Crystal record: Li2IrFeO4 (R-3m)

The starting structure is that of Li2FeCoO4 (R-3m), with Co replaced by Ir.

Structure relaxed by PBE in the program Quantum ESPRESSO. Also run on that structure: PBEsol (VASP). Relaxed separately: the machine-learned potential MACE-MPA-0.

Computing times, on virtual CPUs of a shared server
Method | k-points | One run
PBE (Quantum ESPRESSO) | 14×14×14 | 5.6 min on 16 CPUs
PBEsol (VASP) | 14×14×14 | not given
MACE-MPA-0 | n/a | under 1 s on 1 CPU
One run is the wall time to compute the 8-atom cell from scratch, at fixed geometry with those k-points, plus any analysis of its bands, orbitals and charges, which differs between methods.

The density of states is a broadened average over interpolated bands, and can be 20% or more from the value at the Fermi level itself. PBE often misses the gap of magnetic compounds like this one. The spins were started parallel, and another order may lie lower. The k-mesh alone can make changes of about 3% in the density of states, so its trend here is hardly resolved. A review of the runs doubts the volume per atom, density of states, spin moment per atom and formation energy from PBE (Quantum ESPRESSO), as the run may have ended in a false, metastable or unconverged electronic or spin state.

The crystal is trigonal (R-3m). Its primitive cell in POSCAR format:
Li2IrFeO4
1.0
-1.5076 2.6113 0
1.5076 2.6113 0
-1.5076 -0.8704 -9.5469
Li O Fe Ir
2 4 1 1
Direct
0.7465 0.5069 0.7604
0.2535 0.4931 0.2396
0.3694 0.2612 0.8918
0.8729 0.2543 0.3814
0.6306 0.7388 0.1082
0.1271 0.7457 0.6186
0 0 0
0.5 0 0.5

Property | Method and value
Formation energy (eV/atom) | PBE gives −1.194
Spin moment per atom (μB) | PBE gives 0.25, PBEsol gives 0.59
Volume per atom (Å³) | PBE gives 9.40, MACE-MPA-0 gives 9.99
Density of states at E_F (states/eV per atom) | PBE gives 0.97, PBEsol gives 0.67

It has no band gap in PBE, and the states at the Fermi level are mainly Fe d and Ir d. In VASP, PBE converged to another spin state.

At 0 K, MACE-MPA-0 finds it unstable against strain.